Relaxed structures: Rb4NiO4

One point defect at a time was put into Rb4NiO4: Ni vacancy; Rb vacancy (4-fold site); Rb vacancy (6-fold site). The perfect cell has 36 atoms. Its lattice was held, and the atoms relaxed.

Rb4NiO4 (C2/m), spin-polarized, relaxed in PBEsol:
{"group": "C2/m", "cell": {"a": 9.367, "b": 6.349, "c": 6.155, "beta": 106.3}, "sites": [["Ni", "2a", 0, 0, 0], ["O", "8j", 0.1034, 0.2004, 0.1873], ["Rb", "4i", 0.1206, 0.5, 0.8475], ["Rb", "4i", 0.1884, 0, 0.5991]]}

A neutral Ni vacancy in Rb4NiO4 (C2/m), 36-atom cell, spin-polarized, relaxed in PBEsol:
{"group": "C2/m", "cell": {"a": 12.309, "b": 12.698, "c": 9.367, "beta": 106.3}, "sites": [["Ni", "2b", 0, 0.5, 0], ["Ni", "4h", 0, 0.2486, 0.5], ["O", "8j", 0.0691, 0.1509, 0.6287], ["O", "8j", 0.0878, 0.4022, 0.1064], ["O", "8j", 0.105, 0.3458, 0.5752], ["O", "8j", 0.1193, 0.1133, 0.1422], ["Rb", "4i", 0.0699, 0.5, 0.3705], ["Rb", "4i", 0.0808, 0, 0.8772], ["Rb", "4i", 0.1123, 0, 0.4272], ["Rb", "4i", 0.1967, 0.5, 0.8031], ["Rb", "8j", 0.0816, 0.2539, 0.8877], ["Rb", "8j", 0.2097, 0.2719, 0.3157]]}

A neutral Rb vacancy (4-fold site) in Rb4NiO4 (C2/m), 36-atom cell, spin-polarized, relaxed in PBEsol:
35
Lattice="-1.7243 6.3491 5.9081 -1.7243 -6.3491 5.9081 9.3667 0 -0.0046" pbc="T T T"
Rb 3.225 0 1.06
Rb 7.398 0 2.503
Rb 5.359 -3.146 3.551
Rb 5.359 3.146 3.551
O 6.999 -5.061 4.716
O 6.999 5.061 4.716
O 2.486 -2.015 4.779
O 2.486 2.015 4.779
O 2.239 -4.49 4.899
Rb -0.31 -3.063 4.947
O 6.911 -1.271 4.878
Rb 4.371 0 4.923
O 6.911 1.271 4.878
Rb -0.31 3.063 4.947
O 2.239 4.49 4.899
Ni 7.6 0 5.948
Ni 2.983 -3.221 5.962
Ni 2.983 3.221 5.962
Rb 1.501 0 6.456
Rb 6.236 -3.157 6.819
Rb 6.236 3.157 6.819
O -1.118 -5.101 6.903
O -1.118 5.101 6.903
O 3.652 -4.47 7.039
O -1.076 -1.274 7.025
O -1.076 1.274 7.025
O 3.652 4.47 7.039
O 3.573 -1.914 7.061
O 3.573 1.914 7.061
Rb 5.119 0 8.214
Rb 0.424 -3.222 8.281
Rb 0.424 3.222 8.281
Rb -0.992 0 9.476
Rb 2.587 0 10.974
Ni 5.909 0 11.694

A neutral Rb vacancy (6-fold site) in Rb4NiO4 (C2/m), 36-atom cell, spin-polarized, relaxed in PBEsol:
35
Lattice="-1.7243 6.3491 5.9081 -1.7243 -6.3491 5.9081 9.3667 0 -0.0046" pbc="T T T"
Ni 9.274 0 0.026
O 0.371 -1.262 1.195
O 0.371 1.262 1.195
Rb 6.708 0 2.467
Rb 5.445 -3.315 3.458
Rb 5.445 3.315 3.458
Rb 0.56 0 3.628
O 2.941 -4.22 4.431
O 2.941 4.22 4.431
O 7.028 -5.088 4.771
O 7.042 -1.271 4.832
O 7.042 1.271 4.832
O 7.028 5.088 4.771
O 2.058 -1.87 4.94
Rb 4.244 0 4.904
O 2.058 1.87 4.94
Rb -0.369 -3.185 5.03
Rb -0.369 3.185 5.03
Ni 2.999 -3.115 5.828
Ni 2.999 3.115 5.828
Ni -1.723 0 5.971
Rb 6.22 -3.137 6.781
Rb 6.22 3.137 6.781
O 3.768 -1.861 6.862
O 3.768 1.861 6.862
O 3.271 -4.38 7.037
Rb 1.589 0 6.98
O 3.271 4.38 7.037
O -1.127 -1.263 7.106
O -1.127 1.263 7.106
Rb 0.61 -3.58 8.185
Rb 5.361 0 8.24
Rb 0.61 3.58 8.185
Rb -0.662 0 9.67
Rb 2.546 0 11.186
